Relaxed structures: Ti2Ru3Ni2Al3

In Ti2Ru3Ni2Al3, one Ni atom in 8 (next to 4 Al, 4 Ni, 2 Ru and 4 Ti) was replaced by Pd or Pt. All runs used one cell of 40 atoms, in which the atoms and the lattice relaxed.

Ti2Ru3Ni2Al3 (P4mm), relaxed in HSE06:
{"group": "P4mm", "cell": {"a": 3.02, "c": 14.456}, "sites": [["Al", "1a", 0, 0, 0.2073], ["Al", "1a", 0, 0, 0.3978], ["Al", "1a", 0, 0, 0.5917], ["Ni", "1b", 0.5, 0.5, 0.105], ["Ni", "1b", 0.5, 0.5, 0.4971], ["Ru", "1b", 0.5, 0.5, 0.3025], ["Ru", "1b", 0.5, 0.5, 0.6936], ["Ru", "1b", 0.5, 0.5, 0.9055], ["Ti", "1a", 0, 0, 0.0067], ["Ti", "1a", 0, 0, 0.7928]]}

Pd substituting for Ni (next to 4 Al, 4 Ni, 2 Ru and 4 Ti) in Ti2Ru3Ni2Al3 (P4mm), 1 in 8, relaxed in r2SCAN:
{"group": "I4mm", "cell": {"a": 6.067, "c": 29.091}, "sites": [["Al", "8c", 0.2444, 0.2444, 0.1456], ["Al", "8c", 0.2488, 0.2488, 0.5501], ["Al", "8c", 0.2499, 0.2499, 0.4546], ["Ni", "2a", 0, 0, 0.0013], ["Ni", "2a", 0, 0, 0.1977], ["Ni", "2a", 0, 0, 0.5011], ["Ni", "4b", 0, 0.5, 0.0013], ["Ni", "4b", 0, 0.5, 0.1976], ["Pd", "2a", 0, 0, 0.6957], ["Ru", "2a", 0, 0, 0.0971], ["Ru", "2a", 0, 0, 0.2982], ["Ru", "2a", 0, 0, 0.4036], ["Ru", "2a", 0, 0, 0.598], ["Ru", "2a", 0, 0, 0.7983], ["Ru", "2a", 0, 0, 0.9038], ["Ru", "4b", 0, 0.5, 0.0982], ["Ru", "4b", 0, 0.5, 0.298], ["Ru", "4b", 0, 0.5, 0.4036], ["Ti", "8c", 0.2472, 0.2472, 0.2475], ["Ti", "8c", 0.2496, 0.2496, 0.8541]]}

Pd substituting for Ni (next to 4 Al, 4 Ni, 2 Ru and 4 Ti) in Ti2Ru3Ni2Al3 (P4mm), 1 in 8, relaxed in PBEsol:
{"group": "I4mm", "cell": {"a": 6.042, "c": 28.993}, "sites": [["Al", "8c", 0.2445, 0.2445, 0.146], ["Al", "8c", 0.2488, 0.2488, 0.55], ["Al", "8c", 0.2499, 0.2499, 0.4544], ["Ni", "2a", 0, 0, 0.0011], ["Ni", "2a", 0, 0, 0.1979], ["Ni", "2a", 0, 0, 0.501], ["Ni", "4b", 0, 0.5, 0.0011], ["Ni", "4b", 0, 0.5, 0.1978], ["Pd", "2a", 0, 0, 0.6959], ["Ru", "2a", 0, 0, 0.0972], ["Ru", "2a", 0, 0, 0.2983], ["Ru", "2a", 0, 0, 0.4032], ["Ru", "2a", 0, 0, 0.5982], ["Ru", "2a", 0, 0, 0.7983], ["Ru", "2a", 0, 0, 0.9034], ["Ru", "4b", 0, 0.5, 0.0982], ["Ru", "4b", 0, 0.5, 0.2981], ["Ru", "4b", 0, 0.5, 0.4033], ["Ti", "8c", 0.2472, 0.2472, 0.2478], ["Ti", "8c", 0.2496, 0.2496, 0.8538]]}

Pd substituting for Ni (next to 4 Al, 4 Ni, 2 Ru and 4 Ti) in Ti2Ru3Ni2Al3 (P4mm), 1 in 8, relaxed in HSE06:
{"group": "I4mm", "cell": {"a": 6.055, "c": 29.018}, "sites": [["Al", "8c", 0.2448, 0.2448, 0.1453], ["Al", "8c", 0.249, 0.249, 0.5506], ["Al", "8c", 0.25, 0.25, 0.4542], ["Ni", "2a", 0, 0, 0.0012], ["Ni", "2a", 0, 0, 0.198], ["Ni", "2a", 0, 0, 0.501], ["Ni", "4b", 0, 0.5, 0.0012], ["Ni", "4b", 0, 0.5, 0.198], ["Pd", "2a", 0, 0, 0.6961], ["Ru", "2a", 0, 0, 0.0974], ["Ru", "2a", 0, 0, 0.298], ["Ru", "2a", 0, 0, 0.4033], ["Ru", "2a", 0, 0, 0.598], ["Ru", "2a", 0, 0, 0.7982], ["Ru", "2a", 0, 0, 0.9035], ["Ru", "4b", 0, 0.5, 0.0982], ["Ru", "4b", 0, 0.5, 0.2979], ["Ru", "4b", 0, 0.5, 0.4034], ["Ti", "8c", 0.2473, 0.2473, 0.2477], ["Ti", "8c", 0.2496, 0.2496, 0.8542]]}

Pt substituting for Ni (next to 4 Al, 4 Ni, 2 Ru and 4 Ti) in Ti2Ru3Ni2Al3 (P4mm), 1 in 8, relaxed in r2SCAN:
{"group": "I4mm", "cell": {"a": 6.068, "c": 29.098}, "sites": [["Al", "8c", 0.2444, 0.2444, 0.1455], ["Al", "8c", 0.2486, 0.2486, 0.5501], ["Al", "8c", 0.2499, 0.2499, 0.4546], ["Ni", "2a", 0, 0, 0.0012], ["Ni", "2a", 0, 0, 0.1976], ["Ni", "2a", 0, 0, 0.5012], ["Ni", "4b", 0, 0.5, 0.0013], ["Ni", "4b", 0, 0.5, 0.1975], ["Pt", "2a", 0, 0, 0.6966], ["Ru", "2a", 0, 0, 0.097], ["Ru", "2a", 0, 0, 0.2982], ["Ru", "2a", 0, 0, 0.4036], ["Ru", "2a", 0, 0, 0.5982], ["Ru", "2a", 0, 0, 0.7987], ["Ru", "2a", 0, 0, 0.9037], ["Ru", "4b", 0, 0.5, 0.0981], ["Ru", "4b", 0, 0.5, 0.298], ["Ru", "4b", 0, 0.5, 0.4037], ["Ti", "8c", 0.2472, 0.2472, 0.2475], ["Ti", "8c", 0.2497, 0.2497, 0.8541]]}

Pt substituting for Ni (next to 4 Al, 4 Ni, 2 Ru and 4 Ti) in Ti2Ru3Ni2Al3 (P4mm), 1 in 8, relaxed in PBEsol:
{"group": "I4mm", "cell": {"a": 6.043, "c": 28.999}, "sites": [["Al", "8c", 0.2442, 0.2442, 0.1459], ["Al", "8c", 0.2485, 0.2485, 0.5499], ["Al", "8c", 0.2499, 0.2499, 0.4543], ["Ni", "2a", 0, 0, 0.001], ["Ni", "2a", 0, 0, 0.1979], ["Ni", "2a", 0, 0, 0.501], ["Ni", "4b", 0, 0.5, 0.0011], ["Ni", "4b", 0, 0.5, 0.1977], ["Pt", "2a", 0, 0, 0.6967], ["Ru", "2a", 0, 0, 0.0969], ["Ru", "2a", 0, 0, 0.2984], ["Ru", "2a", 0, 0, 0.4033], ["Ru", "2a", 0, 0, 0.5985], ["Ru", "2a", 0, 0, 0.7988], ["Ru", "2a", 0, 0, 0.9034], ["Ru", "4b", 0, 0.5, 0.0981], ["Ru", "4b", 0, 0.5, 0.2981], ["Ru", "4b", 0, 0.5, 0.4033], ["Ti", "8c", 0.2472, 0.2472, 0.2478], ["Ti", "8c", 0.2497, 0.2497, 0.8538]]}

Pt substituting for Ni (next to 4 Al, 4 Ni, 2 Ru and 4 Ti) in Ti2Ru3Ni2Al3 (P4mm), 1 in 8, relaxed in HSE06:
{"group": "I4mm", "cell": {"a": 6.055, "c": 29.023}, "sites": [["Al", "8c", 0.2449, 0.2449, 0.6453], ["Al", "8c", 0.2487, 0.2487, 0.0505], ["Al", "8c", 0.25, 0.25, 0.9541], ["Ni", "2a", 0, 0, 0.0011], ["Ni", "2a", 0, 0, 0.5011], ["Ni", "2a", 0, 0, 0.6978], ["Ni", "4b", 0, 0.5, 0.0012], ["Ni", "4b", 0, 0.5, 0.1978], ["Pt", "2a", 0, 0, 0.197], ["Ru", "2a", 0, 0, 0.0983], ["Ru", "2a", 0, 0, 0.2985], ["Ru", "2a", 0, 0, 0.4035], ["Ru", "2a", 0, 0, 0.5972], ["Ru", "2a", 0, 0, 0.7981], ["Ru", "2a", 0, 0, 0.9034], ["Ru", "4b", 0, 0.5, 0.0981], ["Ru", "4b", 0, 0.5, 0.2979], ["Ru", "4b", 0, 0.5, 0.4034], ["Ti", "8c", 0.2473, 0.2473, 0.7476], ["Ti", "8c", 0.2497, 0.2497, 0.3541]]}
